Relaxed structures from a DFT study of interstitial Ti in LaAlO3 (R-3c)

They can include metastable forms and reference structures, such as a clean host or a free molecule. Learned potentials proposed many of the starting structures, and made any amorphous part.

A periodic cell (16 Al, 16 La and 48 O atoms), relaxed in r2SCAN:
80
Lattice="-5.3688 3.0997 8.7405 -5.3688 -3.0997 -8.7405 0 -6.1993 8.7405" pbc="T T T"
La -5.368 -3.097 -5.463
Al -2.684 -1.55 -4.37
O -5.207 -4.648 -3.279
O -6.792 -2.465 -3.278
O -4.106 -2.184 -3.277
Al -5.369 -3.1 -2.185
La -5.367 -6.197 -1.093
O -6.631 -4.016 -1.094
O -3.945 -3.734 -1.093
O -5.531 -1.551 -1.091
La -8.052 -1.548 -1.093
La -2.683 -1.548 -1.093
Al -2.684 -4.649 0
Al -5.369 0 0
Al 0 0 0
O -5.207 -7.748 1.091
O -6.792 -5.565 1.093
O -4.106 -5.283 1.094
O -7.891 -3.098 1.091
La -5.37 -3.102 1.092
O -2.522 -3.098 1.091
O -9.476 -0.915 1.093
O -4.108 -0.915 1.092
O -6.791 -0.634 1.094
O -1.422 -0.634 1.094
Al -5.369 -6.199 2.185
Al -8.053 -1.55 2.185
Al -2.685 -1.55 2.185
O -6.631 -7.115 3.276
O -3.945 -6.834 3.278
O -5.531 -4.651 3.279
La -8.052 -4.647 3.278
La -2.683 -4.647 3.278
O -9.316 -2.466 3.276
O -3.947 -2.466 3.277
O -6.63 -2.184 3.278
O -1.261 -2.184 3.278
O -8.215 -0.002 3.279
La -5.367 0.002 3.278
O -2.846 -0.001 3.279
Al -5.369 -3.1 4.37
Al 0 -3.1 4.37
Al -2.684 1.55 4.37
O -7.891 -6.198 5.462
La -5.37 -6.202 5.463
O -2.522 -6.198 5.462
O -9.476 -4.015 5.463
O -4.108 -4.015 5.463
O -6.791 -3.734 5.464
O -1.422 -3.733 5.464
La -8.055 -1.552 5.463
La -2.686 -1.552 5.463
O -5.207 -1.548 5.462
O -6.792 0.634 5.463
O -4.106 0.916 5.464
Al -8.053 -4.65 6.555
Al -2.684 -4.65 6.555
Al -5.369 0 6.555
O -9.316 -5.566 7.647
O -3.947 -5.565 7.647
O -6.63 -5.284 7.648
O -1.261 -5.284 7.648
O -8.215 -3.101 7.649
La -5.367 -3.097 7.648
O -2.846 -3.101 7.649
O -6.631 -0.916 7.647
O -3.946 -0.634 7.648
O -5.531 1.548 7.649
Al -2.684 -1.55 8.741
La -8.054 -4.652 9.833
La -2.686 -4.652 9.833
O -5.207 -4.648 9.832
O -6.792 -2.465 9.833
O -4.106 -2.184 9.834
La -5.37 -0.002 9.833
Al -5.369 -3.1 10.926
O -6.631 -4.016 12.017
O -3.946 -3.734 12.018
O -5.531 -1.551 12.019
La -5.37 -3.102 14.203

A periodic cell (16 Al, 16 La, 48 O and 1 Ti atoms, charge +4), relaxed in r2SCAN:
81
Lattice="-5.3688 3.0997 8.7405 -5.3688 -3.0997 -8.7405 0 -6.1993 8.7405" pbc="T T T"
La -5.386 -3.062 -5.423
Al -5.337 -6.191 -4.301
O -4.21 -2.162 -3.362
O -5.299 -4.627 -3.221
O -6.878 -2.42 -3.207
Al -5.424 -3.076 -2.216
La -3.293 -1.01 -1.372
La -5.42 -6.261 -1.087
O -3.561 -3.596 -1.136
La -8.037 -1.552 -1.083
O -5.522 -1.489 -1.112
O -6.456 -3.947 -0.948
Al -8.011 -4.658 -0.027
Al -0.04 -0.03 0.02
Al -2.75 -4.83 0.122
O -1.5 -0.993 0.743
O -4.243 -5.37 0.963
O -5.558 -7.797 1.082
O -2.542 -3.172 1.063
O -8.078 -3.078 1.06
La -5.411 -3.107 1.117
O -4.151 -0.819 1.079
O -6.874 -0.708 1.068
O -6.863 -5.444 1.245
O -9.539 -0.771 1.315
Al -2.674 -1.554 2.132
Al -5.412 -6.204 2.17
Al -8.034 -1.533 2.254
O -3.943 -6.978 3.089
O -6.601 -2.321 3.166
O -1.197 -2.234 3.207
La -5.354 -0.02 3.216
O -2.613 0.018 3.156
La -8.023 -4.673 3.321
O -5.318 -4.666 3.313
La -2.707 -4.64 3.305
O -3.915 -2.359 3.279
O -6.625 -6.996 3.391
O -9.256 -2.417 3.409
O -7.975 -0.036 3.455
Al -2.782 -7.704 4.324
Al -5.363 -3.062 4.352
O -4.175 0.856 5.288
La -5.567 -6.079 5.358
O -2.847 -6.091 5.374
O -6.798 -3.835 5.407
O -1.417 -3.79 5.369
La -2.626 -1.567 5.374
O -5.458 -1.495 5.407
O -8.1 -6.2 5.467
O -4.09 -3.775 5.535
La -8.061 -1.563 5.49
O -9.504 -3.929 5.597
O -6.89 0.707 6.117
Al -2.668 -4.511 6.493
Al -5.136 -0.075 6.464
Al -8.105 -4.65 6.59
O -3.749 -0.779 7.411
O -1.323 -5.479 7.484
O -6.72 -5.374 7.613
La -5.347 -3.185 7.632
O -9.379 -5.53 7.749
O -4.099 -5.246 7.714
O -8.074 -3.099 7.675
O -2.567 -3.109 7.672
O -5.23 1.324 7.818
O -6.296 -1.073 7.999
Ti -6.967 0.535 8.16
Al -5.542 -6.143 8.822
O -4.16 -2.305 9.715
La -8.121 -4.707 9.838
O -5.476 -4.665 9.897
La -2.729 -4.569 9.861
O -6.94 -2.495 10.076
La -5.089 -0.093 10.165
Al -5.415 -3.147 10.974
O -3.921 -3.829 11.898
O -5.336 -1.582 12.073
O -6.582 -4.001 12.289
Al -2.712 -4.653 13.08
La -5.363 -3.078 14.209

A periodic cell (16 Al, 16 La, 48 O and 1 Ti atoms, charge +2), relaxed in r2SCAN:
81
Lattice="-5.3688 3.0997 8.7405 -5.3688 -3.0997 -8.7405 0 -6.1993 8.7405" pbc="T T T"
La -5.372 -3.106 -5.476
O -5.331 -4.614 -3.331
O -4.12 -2.193 -3.339
O -6.82 -2.378 -3.195
Al -5.418 -3.124 -2.263
La -2.21 -1.26 -1.493
O -3.909 -3.818 -1.215
La -5.376 -6.191 -1.097
La -8.066 -1.556 -1.107
O -5.442 -1.584 -1.065
O -6.62 -4 -1.031
Ti -4.043 -2.341 -0.003
O -5.331 -7.699 1.018
O -4.161 -5.287 1.05
O -8.159 -3.072 1.05
O -2.606 -3.063 1.028
O -1.439 -0.645 1.023
O -6.829 -0.685 1.054
O -6.896 -5.532 1.215
O -9.515 -0.799 1.183
O -4.145 -0.834 1.178
La -5.883 -3.406 1.488
Al -5.375 -6.27 2.195
Al -8.134 -1.503 2.197
Al -2.65 -1.531 2.236
O -3.931 -6.917 3.161
O -1.256 -2.279 3.177
O -6.607 -7.142 3.314
La -2.697 -4.646 3.257
O -3.958 -2.468 3.299
O -9.343 -2.424 3.318
O -6.712 -2.234 3.313
O -8.143 -0.015 3.293
La -5.385 0 3.286
O -2.746 -0.046 3.313
La -8.173 -4.698 3.359
O -5.465 -4.74 3.398
Al -5.367 -3.104 4.442
Al -0.025 -3.084 4.363
Al -2.677 1.527 4.355
O -2.611 -6.121 5.326
O -8.02 -6.162 5.395
O -1.456 -3.725 5.403
La -8.052 -1.561 5.431
La -2.693 -1.555 5.449
O -5.287 -1.536 5.417
O -6.735 0.676 5.413
O -4.102 0.878 5.401
La -5.371 -6.206 5.461
O -9.497 -3.929 5.533
O -4.129 -3.931 5.55
O -6.811 -3.755 5.462
Al -2.692 -4.587 6.522
Al -5.307 -0.053 6.52
Al -8.048 -4.647 6.567
O -1.181 -5.33 7.508
O -3.916 -0.753 7.528
O -6.615 -5.386 7.551
La -5.37 -3.109 7.634
O -9.27 -5.536 7.691
O -3.913 -5.547 7.668
O -2.729 -3.151 7.693
O -8.114 -3.137 7.693
O -6.6 -0.89 7.663
O -5.29 1.51 7.672
Al -5.416 -6.137 8.728
Al -8.015 -1.624 8.728
Al -2.754 -1.595 8.698
Al -10.685 -6.161 8.758
La -8.067 -4.655 9.823
La -2.693 -4.662 9.816
O -5.331 -4.627 9.772
O -4.173 -2.228 9.756
La -5.372 -0.003 9.828
O -6.827 -2.376 9.913
Al -5.389 -3.111 10.893
O -3.935 -3.826 11.921
O -6.62 -4 12.007
O -5.411 -1.591 12.058
Al -8.07 -4.65 13.018
La -5.274 -3.061 14.103

A periodic cell (16 Al, 16 La, 48 O and 1 Ti atoms, charge +2, atomic moments summing to 1.9 μB), relaxed in r2SCAN:
81
Lattice="-5.3688 3.0997 8.7405 -5.3688 -3.0997 -8.7405 0 -6.1993 8.7405" pbc="T T T"
La -5.371 -3.104 -5.469
O -5.311 -4.617 -3.314
O -4.124 -2.188 -3.339
O -6.833 -2.409 -3.217
Al -5.425 -3.108 -2.262
La -2.262 -1.283 -1.451
O -3.884 -3.8 -1.221
La -5.371 -6.192 -1.11
La -8.063 -1.559 -1.108
O -5.501 -1.546 -1.111
O -6.605 -3.999 -1.02
Ti -4.046 -2.347 -0.003
O -5.344 -7.694 1.011
O -4.168 -5.28 1.043
O -1.456 -0.648 1.009
O -8.142 -3.078 1.061
O -2.559 -3.109 1.082
O -6.834 -0.679 1.054
O -6.886 -5.496 1.228
O -4.163 -0.852 1.179
O -9.523 -0.81 1.186
La -5.827 -3.376 1.446
Al -5.378 -6.261 2.196
Al -8.129 -1.511 2.196
Al -2.643 -1.546 2.234
O -3.926 -6.912 3.158
O -1.242 -2.247 3.198
O -6.608 -7.138 3.315
La -2.693 -4.646 3.251
O -3.955 -2.467 3.303
O -9.333 -2.434 3.321
O -6.7 -2.252 3.287
O -8.13 -0.024 3.306
La -5.382 0.004 3.285
O -2.765 -0.041 3.292
La -8.169 -4.695 3.362
O -5.474 -4.725 3.38
Al -5.37 -3.108 4.433
Al -0.023 -3.079 4.366
Al -2.679 1.523 4.352
O -2.596 -6.135 5.344
O -8.005 -6.173 5.408
O -1.456 -3.727 5.403
La -8.057 -1.564 5.433
La -2.694 -1.557 5.444
O -5.302 -1.529 5.407
O -6.746 0.694 5.441
O -4.112 0.883 5.395
La -5.373 -6.207 5.466
O -9.502 -3.943 5.526
O -6.82 -3.749 5.451
O -4.135 -3.935 5.553
Al -2.689 -4.595 6.521
Al -5.312 -0.045 6.523
Al -8.052 -4.642 6.566
O -1.186 -5.361 7.494
O -3.908 -0.745 7.527
O -6.616 -5.344 7.561
La -5.369 -3.102 7.637
O -3.906 -5.557 7.671
O -9.269 -5.54 7.693
O -2.718 -3.156 7.702
O -8.132 -3.125 7.682
O -6.595 -0.894 7.665
O -5.308 1.519 7.66
Al -5.427 -6.141 8.715
Al -8.002 -1.623 8.741
Al -2.748 -1.589 8.705
Al -10.69 -6.167 8.752
La -8.07 -4.662 9.82
La -2.697 -4.657 9.826
O -5.31 -4.641 9.783
O -4.173 -2.223 9.758
La -5.38 -0.001 9.823
O -6.827 -2.424 9.905
Al -5.386 -3.116 10.895
O -3.931 -3.813 11.928
O -6.611 -4.009 12.018
O -5.426 -1.582 12.048
Al -8.068 -4.647 13.028
La -5.271 -3.063 14.101

A periodic cell (16 Al, 16 La, 48 O and 1 Ti atoms, atomic moments summing to 1.8 μB), relaxed in r2SCAN:
81
Lattice="-5.3688 3.0997 8.7405 -5.3688 -3.0997 -8.7405 0 -6.1993 8.7405" pbc="T T T"
La -5.371 -3.106 -5.46
O -5.332 -4.607 -3.341
O -4.105 -2.209 -3.328
O -6.806 -2.386 -3.213
Al -5.404 -3.12 -2.238
La -2.296 -1.32 -1.412
O -3.938 -3.927 -1.237
La -5.359 -6.179 -1.088
O -6.644 -4.005 -1.062
La -8.041 -1.555 -1.086
O -5.516 -1.531 -1.123
Ti -4.027 -2.326 -0.002
O -5.324 -7.704 1.032
O -8.131 -3.059 1.045
O -4.122 -5.338 1.074
O -2.54 -3.121 1.12
O -6.815 -0.664 1.078
O -1.41 -0.649 1.058
O -6.858 -5.522 1.194
O -9.496 -0.793 1.192
O -4.116 -0.725 1.233
La -5.761 -3.33 1.41
Al -5.368 -6.258 2.203
Al -8.111 -1.51 2.204
Al -2.651 -1.533 2.235
O -3.936 -6.936 3.183
O -1.249 -2.266 3.211
O -6.609 -7.125 3.314
La -8.116 -4.67 3.33
La -2.697 -4.635 3.253
O -9.336 -2.43 3.313
O -3.951 -2.443 3.324
O -6.7 -2.228 3.321
O -8.137 -0.02 3.308
La -5.372 -0.011 3.278
O -2.721 -0.045 3.338
O -5.433 -4.729 3.395
Al -5.365 -3.1 4.437
Al -0.013 -3.089 4.373
Al -2.673 1.536 4.364
O -2.621 -6.123 5.341
O -8.004 -6.163 5.408
O -1.444 -3.726 5.425
O -5.285 -1.533 5.43
O -6.722 0.676 5.416
O -4.087 0.877 5.424
La -5.359 -6.211 5.486
O -9.49 -3.92 5.545
O -6.799 -3.755 5.466
La -2.683 -1.551 5.456
La -8.048 -1.546 5.458
O -4.118 -3.915 5.554
Al -2.687 -4.594 6.535
Al -5.311 -0.043 6.534
Al -8.046 -4.646 6.569
O -1.197 -5.33 7.544
O -3.926 -0.76 7.546
O -6.621 -5.36 7.574
La -5.37 -3.104 7.645
O -9.274 -5.536 7.694
O -3.933 -5.514 7.663
O -8.09 -3.149 7.709
O -2.73 -3.147 7.706
O -6.606 -0.888 7.662
O -5.292 1.506 7.691
Al -5.402 -6.142 8.736
Al -8.021 -1.61 8.742
Al -2.737 -1.583 8.715
Al -10.686 -6.169 8.764
La -8.054 -4.653 9.831
La -2.692 -4.678 9.822
O -5.332 -4.602 9.769
O -4.15 -2.216 9.783
La -5.381 0.007 9.83
O -6.803 -2.392 9.905
Al -5.377 -3.106 10.91
O -3.933 -3.832 11.931
O -6.624 -3.998 12.011
O -5.42 -1.59 12.07
Al -8.059 -4.652 13.042
La -5.308 -3.079 14.149
